Trigonal CuAgNiSn2 from first principles

CuAgNiSn2 was derived from PdAuNiSn2 (P3m1; itself made from Pd2AuSn2 by substitution) by replacing Pd by Cu, then replacing Au by Ag.

How was it computed?
VASP relaxed the cell in r2SCAN, with PBE PAW potentials (Ni, Cu, Ag, Sn_d), a 500 eV cutoff, Gaussian smearing of 0.1 eV. That geometry also served for RPA@r2SCAN (VASP). A copy was also relaxed with PBEsol (VASP).

Computing times, on virtual CPUs of a shared AMD EPYC server
Method | k-points | One run
r2SCAN (VASP) | 9×9×6 | 4.5 min on 2 CPUs
PBEsol (VASP) | 9×9×6 | 91 s on 1 CPU
RPA@r2SCAN (VASP) | n/a | 1.7 h on 16 CPUs
One run is the wall time to compute the 5-atom cell from scratch, at fixed geometry with those k-points, plus any analysis of its bands, orbitals and charges, which differs between methods. The RPA's time for a cell covers about twenty starts of its program, on the primitive cell and several k-meshes, which count as one run.

The properties listed below are for a state with no moment on Ni. The RPA's numerical error is about 5 meV per atom in a crystal with a clear gap and 15 in one without, or at times three times that, so it doesn't resolve smaller differences. Its formation energies count from magnetic elements whose own energies can be 0.1 to 0.2 eV per atom off. The density of states is a broadened average over interpolated bands, and can be 20% or more from the value at the Fermi level itself.

Where are the atoms?
data_CuAgNiSn2
_symmetry_space_group_name_H-M 'P3m1'
_symmetry_Int_Tables_number 156
_cell_length_a 4.311
_cell_length_b 4.311
_cell_length_c 5.473
_cell_angle_alpha 90
_cell_angle_beta 90
_cell_angle_gamma 120
loop_
_atom_site_label
_atom_site_fract_x
_atom_site_fract_y
_atom_site_fract_z
Ni1 0 0 0.5065
Cu1 0.3333 0.6667 0.7938
Sn1 0.3333 0.6667 0.2832
Sn2 0.6667 0.3333 0.6578
Ag1 0 0 0.0086

What does the calculation predict?
Method | Formation energy (eV/atom) | Volume per atom (Å³) | Density of states at E_F (states/eV per atom)
r2SCAN | −0.001 | 17.62 | 0.31
PBEsol | −0.081 | 17.26 | 0.33
RPA@r2SCAN | −0.064 | n/a | n/a

It has no band gap in r2SCAN.

What is known of its stability?
At 0 K, the machine-learned potential MACE-MPA-0 finds no imaginary vibration in a supercell of 40 atoms.